Computed properties of Mn2Pt3Cu (P4/mmm)

Mn2Pt3Cu was derived from Mn2Pd3Cu (P4/mmm) by replacing Pd by Pt.

Method
PBEsol: plane-wave DFT, gave the structure
HSEsol: hybrid DFT, relaxed for itself
r2SCAN: meta-GGA DFT, relaxed for itself

Computing times, on virtual CPUs of a shared AMD EPYC server
Method | k-points | One run
PBEsol | 9×9×3 | 78 s on 1 CPU
r2SCAN | 9×9×3 | 72 s on 1 CPU
HSEsol | 9×9×3 | 61 s on 16 CPUs
PBEsol+DMFT (w2dynamics) | 18×18×4 | not given
One run is the wall time to compute the 12-atom cell from scratch, at fixed geometry with those k-points, plus any analysis of its bands, orbitals and charges, which differs between methods. DMFT's k-points and times are for primitive cells, which can have fewer atoms, and one run covers its bands and all the iterations of its loop.

The formation energy's elemental references include antiferromagnetic fcc Mn. HSEsol tends to make a metal's bands too wide and its moments too large, so a GGA is often nearer to measurement. HSEsol is HSE06's screened hybrid on PBEsol in place of PBE. The density of states is a broadened average over interpolated bands, and can be 20% or more from the value at the Fermi level itself. Bulk Mn2Pt3Cu was computed with one antiparallel order, which can lower its symmetry. At its relaxed geometry under PBEsol, the parallel order ends about 345 meV per magnetic atom higher, and no other order was tried.

Properties
Property | PBEsol | HSEsol | r2SCAN
Formation energy (eV/atom) | −0.319 | n/a | −0.560
Volume per atom (Å³) | 13.64 | 14.21 | 14.30
Bulk modulus (GPa) | 202 | n/a | 184
Density of states within 0.4 eV of E_F (states/eV per atom) | 0.68 | 0.29 | 0.45
Shear modulus (GPa) | 95 | n/a | 78
Debye temperature from elasticity (K) | 346 | n/a | 317

It has no band gap in PBEsol, and the states at the Fermi level are mainly Pt d and Mn d. It has none in HSEsol either. The machine-learned potential PET-OMat-S has no result, as it relaxes the parent to another structure. Dynamical mean-field theory (PBEsol+DMFT in w2dynamics; U = 6 eV and J = 0.76 eV on Mn d) describes the paramagnet at 600 K. Such results depend on U and J. The paramagnet is a bad metal, in which d electrons of Mn scatter too strongly to form quasiparticles, so it has no mass enhancement. It has unscreened d moments of up to 3.8 μB.

Stability
At 0 K, PBEsol finds no imaginary vibration at the zone centre.

Structure
The crystal is tetragonal (P4/mmm). Its 12-atom cell in POSCAR format:
Mn2Pt3Cu
1.0
-2.7484 -2.7484 0
-2.7484 2.7484 0
0 0 -10.8373
Mn Cu Pt
4 2 6
Direct
0 0 0.8301
0 0 0.1699
0.5 0.5 0.8301
0.5 0.5 0.1699
0 0 0.5
0.5 0.5 0.5
0.5 0 0
0.5 0 0.6644
0.5 0 0.3356
0 0.5 0
0 0.5 0.6644
0 0.5 0.3356